Relaxed structures: Fe7Co3PdNi3

Shear strain was applied to Fe7Co3PdNi3 between [001] and [100]. The strain is the decrease of the right angle between them, in hundredths of a radian. Only the atoms relaxed in the strained cells.

Fe7Co3PdNi3 (P4mm), +1.8% shear strain between [001] and [100], spin-polarized, relaxed in PBEsol:
{"group": "Pm", "cell": {"a": 2.582, "b": 2.582, "c": 23.577, "beta": 91.03}, "sites": [["Co", "1b", 0.4988, 0.5, 0.4969], ["Co", "1b", 0.4992, 0.5, 0.083], ["Co", "1b", 0.5004, 0.5, 0.2168], ["Fe", "1a", 0, 0, 0.4284], ["Fe", "1a", 0.001, 0, 0.013], ["Fe", "1a", 0.0025, 0, 0.8499], ["Fe", "1a", 0.9982, 0, 0.5651], ["Fe", "1a", 0.9986, 0, 0.286], ["Fe", "1a", 0.9997, 0, 0.7076], ["Fe", "1a", 0.9999, 0, 0.1499], ["Ni", "1b", 0.4991, 0.5, 0.3573], ["Ni", "1b", 0.4998, 0.5, 0.6359], ["Ni", "1b", 0.5008, 0.5, 0.7789], ["Pd", "1b", 0.502, 0.5, 0.9313]]}

Fe7Co3PdNi3 (P4mm), +3.6% shear strain between [001] and [100], spin-polarized, relaxed in PBEsol:
{"group": "Pm", "cell": {"a": 2.583, "b": 2.582, "c": 23.58, "beta": 92.06}, "sites": [["Co", "1b", 0.4983, 0.5, 0.0831], ["Co", "1b", 0.4983, 0.5, 0.4968], ["Co", "1b", 0.5009, 0.5, 0.2168], ["Fe", "1a", 0.0006, 0, 0.4283], ["Fe", "1a", 0.001, 0, 0.0133], ["Fe", "1a", 0.0039, 0, 0.8499], ["Fe", "1a", 0.9969, 0, 0.5651], ["Fe", "1a", 0.9982, 0, 0.286], ["Fe", "1a", 0.9995, 0, 0.7075], ["Fe", "1a", 0.9998, 0, 0.1499], ["Ni", "1b", 0.4991, 0.5, 0.3573], ["Ni", "1b", 0.4996, 0.5, 0.6357], ["Ni", "1b", 0.5014, 0.5, 0.7788], ["Pd", "1b", 0.5025, 0.5, 0.9316]]}

Fe7Co3PdNi3 (P4mm), +5.4% shear strain between [001] and [100], spin-polarized, relaxed in PBEsol:
{"group": "Pm", "cell": {"a": 2.583, "b": 2.582, "c": 23.584, "beta": 93.09}, "sites": [["Co", "1b", 0.4975, 0.5, 0.0829], ["Co", "1b", 0.4976, 0.5, 0.4968], ["Co", "1b", 0.5019, 0.5, 0.2168], ["Fe", "1a", 0.0014, 0, 0.0131], ["Fe", "1a", 0.0018, 0, 0.4283], ["Fe", "1a", 0.0058, 0, 0.8499], ["Fe", "1a", 0.9943, 0, 0.5652], ["Fe", "1a", 0.998, 0, 0.2861], ["Fe", "1a", 0.9984, 0, 0.7076], ["Fe", "1a", 0, 0, 0.1498], ["Ni", "1b", 0.4984, 0.5, 0.6359], ["Ni", "1b", 0.4995, 0.5, 0.3574], ["Ni", "1b", 0.5014, 0.5, 0.7789], ["Pd", "1b", 0.504, 0.5, 0.9314]]}
